Crystal record: Cu4ZnHgGe2S2Se6 (Cm)

Cu4ZnHgGe2S2Se6 was built from Cu2HgGeSSe3 (Cm) by replacing 50% of the Hg by Zn in an ordered pattern.

Method
The geometry is from r2SCAN (VASP, 500 eV cutoff) under symmetry constraints. Single-point runs followed with the hybrid HSE06 (VASP).

Computing times, on virtual CPUs of a shared Intel Xeon server
Method | k-points | One run
r2SCAN (VASP) | 4×4×3 | not given
r2SCAN (GPAW) | 4×4×3 | 17 min on 8 CPUs
SCAN+rVV10 (VASP) | 4×4×3 | not given
MS2 (VASP) | 4×4×3 | not given
LC-ωPBE (VASP) | 2×2×2 | not given
HSE06 (VASP) | 2×2×2 | not given
One run is the wall time to compute the 16-atom cell from scratch, at fixed geometry with those k-points, plus any analysis of its bands, orbitals and charges, which differs between methods.

Spin-orbit coupling is left out of the properties listed below, though the crystal holds Hg. The formation energy's elemental references include the S8 molecule.

Structure
The crystal is monoclinic (Cm). Its primitive cell in POSCAR format:
Cu4ZnHgGe2S2Se6
1.0
0.0417 -3.9719 5.5066
0.0417 3.9719 5.5066
-7.9165 0 0.0098
S Cu Ge Se Zn Hg
2 4 2 6 1 1
Direct
0.1214 0.1214 0.0057
0.6091 0.6091 0.5195
0.2594 0.7407 0.506
0.7711 0.2299 0.9941
0.7407 0.2594 0.506
0.2299 0.7711 0.9941
0.2459 0.2459 0.2425
0.7382 0.7382 0.7418
0.1146 0.1146 0.4896
0.6015 0.6015 0.9737
0.6283 0.1113 0.7487
0.1506 0.6165 0.248
0.1113 0.6283 0.7487
0.6165 0.1506 0.248
0.2422 0.2422 0.7541
0.7394 0.7394 0.2495

Properties
Property | Method and value
Band gap (eV) | r2SCAN gives 0.11, HSE06 gives 0.86
Formation energy (eV/atom) | r2SCAN gives −0.387
Volume per atom (Å³) | r2SCAN gives 21.64

The r2SCAN gap is so narrow that the bands may be crossed or inverted. LC-ωPBE typically makes a semiconductor's gap 4.5 eV too wide. The hybrid LC-ωPBE in the program VASP disagrees on the band gap, giving 5.47 eV.

Stability
At 0 K, the machine-learned potential PET-OMAD-S finds no imaginary vibration in a supercell of 64 atoms. Its r2SCAN energy of mixing from Cu2HgGeSSe3 and Cu2ZnGeSSe3 in the Cm structure is +5 meV/atom.